Relaxed structures: TaVGe

The crystal structure of TaVGe was changed from P4/nmm to P-62m or I4/mmm. The composition was held, and the atoms and the lattice relaxed within each structure's symmetry.

TaVGe (P4/nmm), relaxed in r2SCAN+rVV10:
{"group": "P4/nmm", "origin": 2, "cell": {"a": 3.578, "c": 7.05}, "sites": [["Ge", "2c", 0.25, 0.25, 0.2577], ["Ta", "2c", 0.25, 0.25, 0.6369], ["V", "2a", 0.25, 0.75, 0]]}

TaVGe (P-62m), spin-polarized, relaxed in r2SCAN+rVV10:
{"group": "P-62m", "cell": {"a": 6.773, "c": 3.45}, "sites": [["Ge", "1a", 0, 0, 0], ["Ge", "2d", "1/3", "2/3", 0.5], ["Ta", "3f", 0, 0.5923, 0], ["V", "3g", 0, 0.2562, 0.5]]}

TaVGe (I4/mmm), relaxed in r2SCAN:
{"group": "I4/mmm", "cell": {"a": 3.609, "c": 13.995}, "sites": [["Ge", "4e", 0, 0, 0.3695], ["Ta", "4e", 0, 0, 0.1789], ["V", "4c", 0, 0.5, 0]]}

TaVGe (I4/mmm), relaxed in PBEsol:
{"group": "I4/mmm", "cell": {"a": 3.586, "c": 13.943}, "sites": [["Ge", "4e", 0, 0, 0.3699], ["Ta", "4e", 0, 0, 0.1791], ["V", "4c", 0, 0.5, 0]]}

TaVGe (I4/mmm), relaxed in r2SCAN+rVV10:
{"group": "I4/mmm", "cell": {"a": 3.599, "c": 13.964}, "sites": [["Ge", "4e", 0, 0, 0.3695], ["Ta", "4e", 0, 0, 0.179], ["V", "4c", 0, 0.5, 0]]}
